Relaxed structures: GeSiN2O

Films of GeSiN2O with (010) faces were cut to different thicknesses. Each has the bulk's composition, and bare surfaces. Indices refer to the conventional cell of the ordered crystal (Cc). The in-plane lattice was held at the bulk's, and all atoms relaxed.

The (010) surface of GeSiN2O (Cc), 8.5 Å film, relaxed in PBE (Quantum ESPRESSO):
30
Lattice="5.0325 -0.0015 0 -0.1158 9.2106 0 0 0 20.2314" pbc="T T F"
N 4.314 1.929 6.547
N 4.381 7.35 6.52
O 1.534 9.16 6.539
Ge 0.911 1.533 6.931
Si 0.876 7.718 6.931
O 3.802 4.543 7.387
Ge 3.623 6.286 7.747
Si 3.675 2.955 7.766
N 1.827 6.731 7.948
N 1.984 2.524 8.031
N 4.484 2.654 9.332
Si 1.151 2.973 9.526
N 4.303 6.541 9.493
Ge 1.077 6.244 9.602
O 1.501 4.533 9.9
O 3.959 9.137 10.331
Ge 3.652 1.638 10.63
N 1.845 1.936 10.739
Si 3.609 7.578 10.705
N 1.91 7.26 10.9
N 4.442 7.129 12.201
N 4.401 2.125 12.283
Ge 1.165 1.681 12.484
Si 1.101 7.561 12.465
O 1.228 9.149 12.844
Si 3.45 3.112 13.301
Ge 3.37 6.137 13.3
N 1.923 2.745 13.711
O 4.108 4.553 13.693
N 1.74 6.535 13.685
